Relaxed structures: MnRh2Ga

In MnRh2Ga, every Rh atom was replaced by Pd, Pt or Au. Each began in the structure of MnRh2Ga, and the atoms and the lattice relaxed within its symmetry.

MnRh2Ga (Fm-3m), spin-polarized, relaxed in r2SCAN (VASP):
{"group": "Fm-3m", "cell": {"a": 6.027}, "sites": [["Ga", "4b", 0, 0, 0.5], ["Mn", "4a", 0, 0, 0], ["Rh", "8c", 0.25, 0.25, 0.25]]}

MnRh2Ga (Fm-3m), spin-polarized, relaxed in OFR2 (VASP):
{"group": "Fm-3m", "cell": {"a": 5.979}, "sites": [["Ga", "4b", 0, 0, 0.5], ["Mn", "4a", 0, 0, 0], ["Rh", "8c", 0.25, 0.25, 0.25]]}

MnPd2Ga (Fm-3m), spin-polarized, unstable to distortion according to a learned potential, relaxed in r2SCAN (VASP):
{"group": "Fm-3m", "cell": {"a": 6.165}, "sites": [["Ga", "4b", 0, 0, 0.5], ["Mn", "4a", 0, 0, 0], ["Pd", "8c", 0.25, 0.25, 0.25]]}

MnPd2Ga (Fm-3m), spin-polarized, unstable to distortion according to a learned potential, relaxed in OFR2 (VASP):
{"group": "Fm-3m", "cell": {"a": 6.112}, "sites": [["Ga", "4b", 0, 0, 0.5], ["Mn", "4a", 0, 0, 0], ["Pd", "8c", 0.25, 0.25, 0.25]]}

MnPt2Ga (Fm-3m), spin-polarized, unstable to distortion according to a learned potential, relaxed in r2SCAN (VASP):
{"group": "Fm-3m", "cell": {"a": 6.189}, "sites": [["Ga", "4b", 0, 0, 0.5], ["Mn", "4a", 0, 0, 0], ["Pt", "8c", 0.25, 0.25, 0.25]]}

MnPt2Ga (Fm-3m), spin-polarized, unstable to distortion according to a learned potential, relaxed in OFR2 (VASP):
{"group": "Fm-3m", "cell": {"a": 6.147}, "sites": [["Ga", "4b", 0, 0, 0.5], ["Mn", "4a", 0, 0, 0], ["Pt", "8c", 0.25, 0.25, 0.25]]}

MnAu2Ga (Fm-3m), spin-polarized, relaxed in OFR2 (VASP):
{"group": "Fm-3m", "cell": {"a": 6.339}, "sites": [["Au", "8c", 0.25, 0.25, 0.25], ["Ga", "4b", 0, 0, 0.5], ["Mn", "4a", 0, 0, 0]]}

MnAu2Ga (Fm-3m), held on the lattice of MnRh2Ga, spin-polarized, relaxed in r2SCAN (VASP):
{"group": "Fm-3m", "cell": {"a": 6.027}, "sites": [["Au", "8c", 0.25, 0.25, 0.25], ["Ga", "4b", 0, 0, 0.5], ["Mn", "4a", 0, 0, 0]]}

MnAu2Ga (Fm-3m), held on the lattice of MnRh2Ga, spin-polarized, relaxed in PBEsol (VASP):
{"group": "Fm-3m", "cell": {"a": 5.971}, "sites": [["Au", "8c", 0.25, 0.25, 0.25], ["Ga", "4b", 0, 0, 0.5], ["Mn", "4a", 0, 0, 0]]}

MnAu2Ga (Fm-3m), held on the lattice of MnRh2Ga, spin-polarized, relaxed in OFR2 (VASP):
{"group": "Fm-3m", "cell": {"a": 5.979}, "sites": [["Au", "8c", 0.25, 0.25, 0.25], ["Ga", "4b", 0, 0, 0.5], ["Mn", "4a", 0, 0, 0]]}
